TaNbS (P21/m)

This crystal was derived from Ta2S (P4/nmm) by making a 2 + 2 superlattice of Ta and Nb (100) planes.

Method
Our DFT code relaxed the cell in r2SCAN+D3(BJ), with our DFT code's soft PAW datasets, plane waves to 500 eV, Gaussian smearing of 0.1 eV. That geometry also served for rev-vdW-DF2 (VASP). A copy was also relaxed with the hybrid HSE06+D3(BJ) (our DFT code) and rVV10 (our DFT code).

Computing times, on virtual CPUs of a shared AMD EPYC server
Method | k-points | One run
r2SCAN+D3(BJ) (our DFT code) | 10×5×4 | 1.8 min on 1 CPU
r2SCAN+D3(BJ) (VASP) | 10×5×4 | not given
rVV10 (our DFT code) | 10×5×4 | 68 s on 1 CPU
rev-vdW-DF2 (VASP) | 10×5×4 | not given
HSE06+D3(BJ) (our DFT code) | 10×5×4 | 1.8 min on 8 CPUs
One run is the wall time to compute the 12-atom cell from scratch, at fixed geometry with those k-points, plus any analysis of its bands, orbitals and charges, which differs between methods.

The formation energy's elemental references include the S8 molecule. HSE06+D3(BJ) (our DFT code): In tests on layered crystals, this functional made a layer's own lattice about 1% too small, and put the layers about 3% too close. HSE06+D3(BJ) tends to make a metal's bands too wide and its moments too large, so a GGA is often nearer to measurement. The density of states is a broadened average over interpolated bands, and can be 20% or more from the value at the Fermi level itself.

Structure
Monoclinic, P21/m (No. 11), with a = 6.636 Å, b = 3.317 Å, c = 9.161 Å, β = 90.0°
S 2e (0.371, 1/4, 0.624), 2e (0.121, 3/4, 0.374)
Nb 2e (0.623, 3/4, 0.085), 2e (0.375, 1/4, 0.275)
Ta 2e (0.127, 3/4, 0.084), 2e (0.875, 1/4, 0.270)

Properties
Property | Method and value
Formation energy (eV/atom) | r2SCAN+D3(BJ) gives −0.789, HSE06+D3(BJ) gives −0.861, rVV10 gives −0.660
Volume per atom (Å³) | r2SCAN+D3(BJ) gives 16.80, HSE06+D3(BJ) gives 15.79, rVV10 gives 17.92
Bulk modulus (GPa) | rVV10 gives 83
Density of states within 0.4 eV of E_F (states/eV per atom) | r2SCAN+D3(BJ) gives 0.51, HSE06+D3(BJ) gives 0.39, rVV10 gives 0.60, rev-vdW-DF2 gives 0.56
Shear modulus (GPa) | rVV10 gives 53
Debye temperature from elasticity (K) | rVV10 gives 298

It has no band gap in r2SCAN+D3(BJ), and the states at the Fermi level are mainly Nb d and Ta d. It has none in HSE06+D3(BJ) either.